Mn6PtPd (Fm-3m)

This crystal was modelled from Fe6PtPd (Fm-3m; itself made from Fe3Pd by substitution) by replacing Fe by Mn.

Method
The geometry is from PBEsol (Quantum ESPRESSO, 45 Ry cutoff) under symmetry constraints. Single-point runs followed with v2-sregTM (VASP). Values from the machine-learned potential PET-OMat-S follow a separate relaxation.

Computing times, on virtual CPUs of a shared Intel Xeon server
Method | k-points | One run
PBEsol (Quantum ESPRESSO) | 8×8×8 | 1.8 min on 8 CPUs
v2-sregTM (VASP) | 8×8×8 | not given
r2SCAN (GPAW) | 8×8×8 | not given
PET-OMat-S | n/a | under 1 s on 1 CPU
PBEsol+DMFT (w2dynamics) | 14×14×14 | not given
One run is the wall time to compute the 8-atom cell from scratch, at fixed geometry with those k-points, plus any analysis of its bands, orbitals and charges, which differs between methods. DMFT's k-points and times are for primitive cells, which can have fewer atoms, and one run covers its bands and all the iterations of its loop.

A machine-learned potential finds that this structure, once disturbed, distorts and gains at least 15 meV per atom. The formation energy's elemental references include antiferromagnetic fcc Mn. v2-sregTM is a simplified and regularised form of Tao and Mo's meta-GGA. The spins were started parallel, and another order may lie lower.

Structure
The crystal is cubic (Fm-3m). Its primitive cell in extended XYZ format, in Å:
8
Lattice="3.5822 2.533 2.533 3.5822 2.533 -2.533 0 5.0659 0" pbc="T T T"
Mn 1.791 1.266 1.266
Mn 0 2.533 0
Mn 1.791 1.266 -1.266
Mn 1.791 3.799 -1.266
Mn 3.582 2.533 0
Mn 1.791 3.799 1.266
Pd 0 0 0
Pt 3.582 5.066 0

Stability
At 0 K, PET-OMat-S finds it unstable, with imaginary vibration at the zone centre (down to 55i cm⁻¹). In PBEsol it is unstable against its elements.

Properties
Property | Method and value
Formation energy (eV/atom) | PBEsol gives 0.035, PET-OMat-S gives −0.062
Spin moment per atom (μB) | PBEsol gives 0.34, v2-sregTM gives 0.64
Volume per atom (Å³) | PBEsol gives 11.49, PET-OMat-S gives 12.25
Bulk modulus (GPa) | PET-OMat-S gives 60

It has no band gap in PBEsol, and the states at the Fermi level are mainly Mn d. r2SCAN in the program GPAW disagrees on the spin moment per atom, giving 3.06 μB. The hybrid HSE06 in the program VASP has no result, as it failed a test of convergence. Dynamical mean-field theory (PBEsol+DMFT in w2dynamics; U = 6 eV and J = 0.76 eV on Mn d; U = 5.1 eV and J = 0.7 eV on Pd d) describes the paramagnet at 600 K. Such results depend on U and J. The paramagnet is a metal whose quasiparticles are damped, so its mass enhancement is rough. It has a mass enhancement of 3.3 and unscreened d moments of up to 1.5 μB.